Computed properties of FeTi2Te3Se (Cm)

FeTi2Te3Se was derived from FeTi2S3Se (Cm; itself made from FeTi2S4 by substitution) by replacing S by Te.

Method
Structure relaxed by PBEsol in the program VASP. Also run on that structure: LAK (VASP). Relaxed separately: the machine-learned potential PET-OMat-S.

Computing times, on virtual CPUs of a shared server
Method | k-points | One run
PBEsol (VASP) | 10×6×10 | 4.3 min on 16 CPUs
LAK (VASP) | 10×6×10 | 7.9 min on 16 CPUs
PET-OMat-S | n/a | under 1 s on 1 CPU
One run is the wall time to compute the 7-atom cell from scratch, at fixed geometry with those k-points, plus any analysis of its bands, orbitals and charges, which differs between methods.

The density of states is a broadened average over interpolated bands, and can be 20% or more from the value at the Fermi level itself. The spins were started parallel, and another order may lie lower.

Structure
The crystal is monoclinic (Cm). Its primitive cell in fractional coordinates:
a, b, c = 3.63, 6.63, 7.176 Å; α, β, γ = 118.54°, 104.65°, 90°
Te 0.0978 0.7644 0.1957
Te 0.6318 0.3018 0.2635
Te 0.3719 0.7033 0.7439
Ti 0.7492 0.7984 0.4984
Ti 0.2602 0.2065 0.5204
Fe 0.9981 0.01 0.9961
Se 0.891 0.2158 0.782

Properties
Property | PBEsol | PET-OMat-S | LAK
Formation energy (eV/atom) | −0.636 | −0.606 | n/a
Spin moment per atom (μB) | 0.26 | n/a | 0.58
Volume per atom (Å³) | 20.76 | 22.36 | n/a
Bulk modulus (GPa) | n/a | 40 | n/a
Density of states at E_F (states/eV per atom) | 0.86 | n/a | 0.57

It has no band gap in PBEsol, and the states at the Fermi level are mainly Ti d and Fe d. Local-orbital PBE in the program CP2K has no result, as it didn't converge within the allowed steps.

Stability
At 0 K, PET-OMat-S finds a vibration that is very soft or unstable.